Crystal record: SnPt2S4Se2 (P3m1)

The starting structure is that of PtS2 (P-3m1), with 1/3 of the S replaced by Se and 1/3 of the Pt replaced by Sn in one ordered arrangement.

Structure relaxed by r2SCAN+D3(BJ) in the program VASP. Relaxed separately: the hybrid HSE06+D3(BJ) (VASP) and rev-vdW-DF2 (VASP).

Computing times, on virtual CPUs of a shared Intel Xeon server
Method | k-points | One run
r2SCAN+D3(BJ) (VASP) | 10×10×2 | 3.7 min on 1 CPU
rev-vdW-DF2 (VASP) | 10×10×2 | 2.6 min on 1 CPU
r2SCAN (VASP) | 10×10×2 | 7.6 min on 1 CPU
HSE06+D3(BJ) (VASP) | 4×4×1 | 2.4 min on 8 CPUs
One run is the wall time to compute the 9-atom cell from scratch, at fixed geometry with those k-points, plus any analysis of its bands, orbitals and charges, which differs between methods. Semilocal runs correct the energies, forces and stresses of HSE06+D3(BJ) (VASP) for a coarse k-mesh, and a single run's time leaves them out.

Spin-orbit coupling is left out of the properties listed below, though the crystal holds Pt. The formation energy's elemental references include the S8 molecule. HSE06+D3(BJ) (VASP): In tests on layered crystals, this functional made a layer's own lattice about 1% too small, and put the layers about 3% too close. The HSE06+D3(BJ) k-mesh is coarse, which can put its gap about 0.05 eV off.

The crystal is trigonal (P3m1). Its primitive cell in extended XYZ format, in Å:
9
Lattice="3.6379 0 0 -1.819 3.1505 0 0 0 16.4063" pbc="T T T"
S 0 2.1 0.997
S 1.819 1.05 9.846
S 0 2.1 7.027
S 1.819 1.05 15.046
Se 1.819 1.05 3.923
Se 0 2.1 12.369
Sn 0 0 5.555
Pt 0 0 16.219
Pt 0 0 11.049

Band gap (eV): r2SCAN+D3(BJ) gives 0.74, HSE06+D3(BJ) gives 0.79, rev-vdW-DF2 gives 0.24
Formation energy (eV/atom): r2SCAN+D3(BJ) gives −0.473, HSE06+D3(BJ) gives −0.487, rev-vdW-DF2 gives −0.422
Volume per atom (Å³): r2SCAN+D3(BJ) gives 20.89, HSE06+D3(BJ) gives 19.33, rev-vdW-DF2 gives 20.70
Bulk modulus (GPa): r2SCAN+D3(BJ) gives 45, rev-vdW-DF2 gives 45

In r2SCAN+D3(BJ) the gap is indirect; the valence edge is mainly S p and Se p; the conduction edge is mainly Sn s, S p and Se p. BEEF-vdW in the program VASP disagrees on the volume per atom, giving 23.87 Å³.

At 0 K, rev-vdW-DF2 finds no imaginary vibration at the zone centre.